Crystal record: Y5GaSe4 (I4/m)

This crystal was built from La5GaSe4 (I4/m) by replacing La by Y.

Structure relaxed by PBEsol in the program VASP. Relaxed separately: the machine-learned potential PET-OMAD-S.

Computing times, on virtual CPUs of a shared Intel Xeon server
Method | k-points | One run
PBEsol (VASP) | 6×6×6 | 1.7 min on 4 CPUs
r2SCAN (VASP) | 6×6×6 | 5.5 min on 2 CPUs
PET-OMAD-S | n/a | under 1 s on 1 CPU
One run is the wall time to compute the 10-atom cell from scratch, at fixed geometry with those k-points, plus any analysis of its bands, orbitals and charges, which differs between methods.

The density of states is a broadened average over interpolated bands, and can be 20% or more from the value at the Fermi level itself.

{"space_group": "I4/m (No. 87)", "abc_angstrom": [9.065, 9.065, 5.713], "angles": [90, 90, 90], "sites": [["Ga", "2b", 0, 0, 0.5], ["Se", "8h", 0.3018, 0.098, 0], ["Y", "2a", 0, 0, 0], ["Y", "8h", 0.205, 0.4019, 0]]}

At 0 K, PET-OMAD-S finds no imaginary vibration in a supercell of 80 atoms.

Property | PBEsol | PET-OMAD-S
Formation energy (eV/atom) | −1.665 | −1.670
Volume per atom (Å³) | 23.47 | 23.43
Bulk modulus (GPa) | n/a | 74
Density of states within 0.4 eV of E_F (states/eV per atom) | 0.35 | n/a

It has no band gap in PBEsol, and the states at the Fermi level are mainly Y d.